Relaxed structures: Ti2N2S

Films of Ti2N2S with (010) faces were cut to different thicknesses. Each has the bulk's composition, and bare surfaces. The in-plane lattice was held at the bulk's, and all atoms relaxed.

Ti2N2S (Cmc21), relaxed in HSE06:
{"group": "Cmc2_1", "cell": {"a": 11.381, "b": 5.926, "c": 5.323}, "sites": [["N", "8b", 0.219, 0.1235, 0.1297], ["S", "4a", 0, 0.2683, 0.666], ["Ti", "8b", 0.1835, 0.1553, 0.7837]]}

The (010) surface of Ti2N2S (Cmc21), 5.9 Å film, relaxed in HSE06:
20
Lattice="11.3812 0 0 0 5.3231 0 0 0 17.4027" pbc="T T F"
S 0 3.549 6.225
N 2.479 0.637 6.615
N 8.902 0.637 6.615
Ti 2.146 4.273 6.626
Ti 9.235 4.273 6.626
S 5.691 0.888 7.042
Ti 3.593 1.465 7.819
Ti 7.788 1.465 7.819
N 3.19 3.346 7.889
N 8.191 3.346 7.889
N 3.19 0.684 9.514
N 8.191 0.684 9.514
Ti 3.593 4.126 9.583
Ti 7.788 4.126 9.583
S 5.691 3.549 10.361
Ti 2.146 1.611 10.777
Ti 9.235 1.611 10.777
N 2.479 3.298 10.788
N 8.902 3.298 10.788
S 0 0.888 11.178

The (010) surface of Ti2N2S (Cmc21), 5.9 Å film, relaxed in PBEsol:
20
Lattice="11.3003 0 0 0 5.298 0 0 0 17.4027" pbc="T T F"
S 0 3.525 6.464
N 2.442 0.656 6.618
N 8.858 0.656 6.618
Ti 2.17 4.233 6.588
Ti 9.131 4.233 6.588
S 5.65 0.838 7.022
Ti 3.578 1.461 7.819
Ti 7.722 1.461 7.819
N 3.211 3.351 7.869
N 8.09 3.351 7.869
N 3.211 0.702 9.533
N 8.09 0.702 9.533
Ti 3.578 4.11 9.584
Ti 7.722 4.11 9.584
S 5.65 3.487 10.381
Ti 2.17 1.584 10.814
Ti 9.131 1.584 10.814
N 2.442 3.305 10.785
N 8.858 3.305 10.785
S 0 0.876 10.939

The (010) surface of Ti2N2S (Cmc21), 5.9 Å film, relaxed in r2SCAN:
20
Lattice="11.4049 0 0 0 5.3317 0 0 0 17.4027" pbc="T T F"
S 0 3.532 6.391
N 2.474 0.648 6.614
N 8.931 0.648 6.614
Ti 2.169 4.267 6.608
Ti 9.236 4.267 6.608
S 5.702 0.883 7.017
Ti 3.608 1.471 7.811
Ti 7.797 1.471 7.811
N 3.226 3.365 7.876
N 8.179 3.365 7.876
N 3.226 0.699 9.526
N 8.179 0.699 9.526
Ti 3.608 4.136 9.592
Ti 7.797 4.136 9.592
S 5.702 3.549 10.386
Ti 2.169 1.601 10.795
Ti 9.236 1.601 10.795
N 2.474 3.314 10.789
N 8.931 3.314 10.789
S 0 0.866 11.012

The (010) surface of Ti2N2S (Cmc21), 8.9 Å film, relaxed in HSE06:
30
Lattice="11.3812 0 0 0 5.3231 0 0 0 20.3539" pbc="T T F"
S 0 3.57 6.038
N 2.472 0.652 6.609
N 8.91 0.652 6.609
Ti 2.075 4.304 6.694
Ti 9.306 4.304 6.694
S 5.691 0.993 6.911
Ti 3.61 1.474 7.785
Ti 7.771 1.474 7.785
N 3.127 3.342 7.943
N 8.254 3.342 7.943
N 3.263 0.663 9.474
N 8.119 0.663 9.474
Ti 3.581 4.129 9.599
Ti 7.801 4.129 9.599
S 0 0.794 10.107
S 5.691 3.455 10.247
Ti 2.11 1.467 10.755
Ti 9.271 1.467 10.755
N 2.428 3.324 10.88
N 8.953 3.324 10.88
N 2.563 0.681 12.411
N 8.818 0.681 12.411
Ti 2.08 4.136 12.569
Ti 9.301 4.136 12.569
S 0 3.654 13.442
Ti 3.616 1.643 13.66
Ti 7.766 1.643 13.66
N 3.219 3.314 13.745
N 8.162 3.314 13.745
S 5.691 0.908 14.316

The (010) surface of Ti2N2S (Cmc21), 8.9 Å film, relaxed in PBEsol:
30
Lattice="11.3003 0 0 0 5.298 0 0 0 20.3539" pbc="T T F"
S 0 3.528 6.306
N 2.446 0.669 6.606
N 8.854 0.669 6.606
Ti 2.145 4.251 6.604
Ti 9.156 4.251 6.604
S 5.65 0.951 6.878
Ti 3.597 1.469 7.79
Ti 7.703 1.469 7.79
N 3.146 3.35 7.911
N 8.154 3.35 7.911
N 3.272 0.686 9.495
N 8.028 0.686 9.495
Ti 3.56 4.119 9.593
Ti 7.74 4.119 9.593
S 0 0.753 10.14
S 5.65 3.402 10.214
Ti 2.09 1.47 10.761
Ti 9.21 1.47 10.761
N 2.378 3.336 10.858
N 8.922 3.336 10.858
N 2.504 0.701 12.443
N 8.796 0.701 12.443
Ti 2.053 4.118 12.564
Ti 9.248 4.118 12.564
S 0 3.6 13.476
Ti 3.505 1.602 13.75
Ti 7.795 1.602 13.75
N 3.204 3.318 13.747
N 8.096 3.318 13.747
S 5.65 0.879 14.048

The (010) surface of Ti2N2S (Cmc21), 8.9 Å film, relaxed in r2SCAN:
30
Lattice="11.4049 0 0 0 5.3317 0 0 0 20.3539" pbc="T T F"
S 0 3.533 6.19
N 2.469 0.66 6.602
N 8.936 0.66 6.602
Ti 2.121 4.288 6.647
Ti 9.284 4.288 6.647
S 5.702 0.976 6.898
Ti 3.621 1.477 7.778
Ti 7.784 1.477 7.778
N 3.165 3.362 7.923
N 8.24 3.362 7.923
N 3.286 0.68 9.484
N 8.119 0.68 9.484
Ti 3.596 4.145 9.602
Ti 7.809 4.145 9.602
S 0 0.809 10.08
S 5.702 3.474 10.274
Ti 2.106 1.479 10.752
Ti 9.299 1.479 10.752
N 2.417 3.346 10.87
N 8.988 3.346 10.87
N 2.538 0.696 12.431
N 8.867 0.696 12.431
Ti 2.081 4.143 12.576
Ti 9.324 4.143 12.576
S 0 3.641 13.456
Ti 3.582 1.622 13.707
Ti 7.823 1.622 13.707
N 3.233 3.325 13.752
N 8.172 3.325 13.752
S 5.702 0.867 14.164

The (010) surface of Ti2N2S (Cmc21), 11.8 Å film, relaxed in HSE06:
40
Lattice="11.3812 0 0 0 5.3231 0 0 0 23.3051" pbc="T T F"
S 0 3.606 5.968
N 2.476 0.672 6.616
N 8.905 0.672 6.616
Ti 2.042 4.335 6.726
Ti 9.339 4.335 6.726
S 5.691 1.037 6.88
Ti 3.618 1.493 7.785
Ti 7.763 1.493 7.785
N 3.087 3.349 7.964
N 8.294 3.349 7.964
N 3.266 0.666 9.472
N 8.115 0.666 9.472
Ti 3.581 4.133 9.604
Ti 7.8 4.133 9.604
S 0 0.86 9.941
S 5.691 3.406 10.122
Ti 2.09 1.463 10.724
Ti 9.291 1.463 10.724
N 2.462 3.312 10.923
N 8.919 3.312 10.923
N 2.462 0.65 12.383
N 8.919 0.65 12.383
Ti 2.09 4.124 12.582
Ti 9.291 4.124 12.582
S 5.691 0.744 13.183
S 0 3.521 13.364
Ti 3.581 1.471 13.701
Ti 7.8 1.471 13.701
N 3.266 3.328 13.833
N 8.115 3.328 13.833
N 3.087 0.687 15.341
N 8.294 0.687 15.341
Ti 3.618 4.155 15.52
Ti 7.763 4.155 15.52
S 5.691 3.698 16.425
Ti 2.042 1.674 16.579
Ti 9.339 1.674 16.579
N 2.476 3.333 16.689
N 8.905 3.333 16.689
S 0 0.945 17.337

The (010) surface of Ti2N2S (Cmc21), 11.8 Å film, relaxed in PBEsol:
40
Lattice="11.3003 0 0 0 5.298 0 0 0 23.3051" pbc="T T F"
S 0 3.544 6.213
N 2.448 0.682 6.611
N 8.852 0.682 6.611
Ti 2.128 4.267 6.615
Ti 9.172 4.267 6.615
S 5.65 0.986 6.862
Ti 3.6 1.483 7.791
Ti 7.701 1.483 7.791
N 3.116 3.354 7.926
N 8.184 3.354 7.926
N 3.275 0.692 9.495
N 8.026 0.692 9.495
Ti 3.562 4.126 9.597
Ti 7.738 4.126 9.597
S 0 0.827 9.962
S 5.65 3.371 10.143
Ti 2.065 1.469 10.731
Ti 9.235 1.469 10.731
N 2.421 3.326 10.897
N 8.879 3.326 10.897
N 2.421 0.677 12.408
N 8.879 0.677 12.408
Ti 2.065 4.118 12.574
Ti 9.235 4.118 12.574
S 5.65 0.722 13.162
S 0 3.476 13.343
Ti 3.562 1.477 13.708
Ti 7.738 1.477 13.708
N 3.275 3.341 13.81
N 8.026 3.341 13.81
N 3.116 0.705 15.379
N 8.184 0.705 15.379
Ti 3.6 4.132 15.514
Ti 7.701 4.132 15.514
S 5.65 3.635 16.443
Ti 2.128 1.618 16.69
Ti 9.172 1.618 16.69
N 2.448 3.331 16.695
N 8.852 3.331 16.695
S 0 0.895 17.092

The (010) surface of Ti2N2S (Cmc21), 11.8 Å film, relaxed in r2SCAN:
40
Lattice="11.4049 0 0 0 5.3317 0 0 0 23.3051" pbc="T T F"
S 0 3.556 6.097
N 2.472 0.673 6.603
N 8.933 0.673 6.603
Ti 2.097 4.307 6.658
Ti 9.308 4.307 6.658
S 5.702 1.018 6.87
Ti 3.625 1.491 7.776
Ti 7.78 1.491 7.776
N 3.125 3.365 7.938
N 8.28 3.365 7.938
N 3.289 0.683 9.48
N 8.116 0.683 9.48
Ti 3.594 4.149 9.602
Ti 7.811 4.149 9.602
S 0 0.869 9.928
S 5.702 3.43 10.157
Ti 2.086 1.475 10.721
Ti 9.319 1.475 10.721
N 2.45 3.335 10.909
N 8.955 3.335 10.909
N 2.45 0.669 12.396
N 8.955 0.669 12.396
Ti 2.086 4.141 12.584
Ti 9.319 4.141 12.584
S 5.702 0.764 13.148
S 0 3.535 13.377
Ti 3.594 1.483 13.703
Ti 7.811 1.483 13.703
N 3.289 3.349 13.825
N 8.116 3.349 13.825
N 3.125 0.699 15.367
N 8.28 0.699 15.367
Ti 3.625 4.157 15.53
Ti 7.78 4.157 15.53
S 5.702 3.684 16.436
Ti 2.097 1.641 16.647
Ti 9.308 1.641 16.647
N 2.472 3.339 16.702
N 8.933 3.339 16.702
S 0 0.89 17.208
